Relaxed structures: Pt3SSe5

In Pt3SSe5, every Pt atom was replaced by Ti, Mo or Sn. Each began in the structure of Pt3SSe5, and the atoms and the lattice relaxed within its symmetry.

Pt3SSe5 (P3m1), relaxed in optB88-vdW (CP2K):
{"group": "P3m1", "cell": {"a": 3.759, "c": 15.692}, "sites": [["Pt", "1a", 0, 0, 0.0062], ["Pt", "1a", 0, 0, 0.3251], ["Pt", "1a", 0, 0, 0.6658], ["S", "1b", "1/3", "2/3", 0.2495], ["Se", "1b", "1/3", "2/3", 0.5804], ["Se", "1b", "1/3", "2/3", 0.9208], ["Se", "1c", "2/3", "1/3", 0.0914], ["Se", "1c", "2/3", "1/3", 0.4095], ["Se", "1c", "2/3", "1/3", 0.7513]]}

Ti3SSe5 (P3m1), relaxed in optB88-vdW (CP2K):
{"group": "P3m1", "cell": {"a": 3.533, "c": 18.282}, "sites": [["S", "1b", "1/3", "2/3", 0.2525], ["Se", "1b", "1/3", "2/3", 0.5809], ["Se", "1b", "1/3", "2/3", 0.9191], ["Se", "1c", "2/3", "1/3", 0.0892], ["Se", "1c", "2/3", "1/3", 0.4124], ["Se", "1c", "2/3", "1/3", 0.751], ["Ti", "1a", 0, 0, 0.0042], ["Ti", "1a", 0, 0, 0.3247], ["Ti", "1a", 0, 0, 0.6659]]}

Sn3SSe5 (P3m1), relaxed in optB88-vdW (CP2K):
{"group": "P3m1", "cell": {"a": 3.907, "c": 18.187}, "sites": [["S", "1b", "1/3", "2/3", 0.2463], ["Se", "1b", "1/3", "2/3", 0.577], ["Se", "1b", "1/3", "2/3", 0.9166], ["Se", "1c", "2/3", "1/3", 0.0938], ["Se", "1c", "2/3", "1/3", 0.4144], ["Se", "1c", "2/3", "1/3", 0.7544], ["Sn", "1a", 0, 0, 0.0054], ["Sn", "1a", 0, 0, 0.3263], ["Sn", "1a", 0, 0, 0.6658]]}

Sn3SSe5 (P3m1), held on the lattice of Pt3SSe5, relaxed in optB88-vdW (CP2K):
{"group": "P3m1", "cell": {"a": 3.759, "c": 15.693}, "sites": [["S", "1b", "1/3", "2/3", 0.2354], ["Se", "1b", "1/3", "2/3", 0.5648], ["Se", "1b", "1/3", "2/3", 0.9042], ["Se", "1c", "2/3", "1/3", 0.1053], ["Se", "1c", "2/3", "1/3", 0.4264], ["Se", "1c", "2/3", "1/3", 0.7666], ["Sn", "1a", 0, 0, 0.0053], ["Sn", "1a", 0, 0, 0.3263], ["Sn", "1a", 0, 0, 0.6657]]}
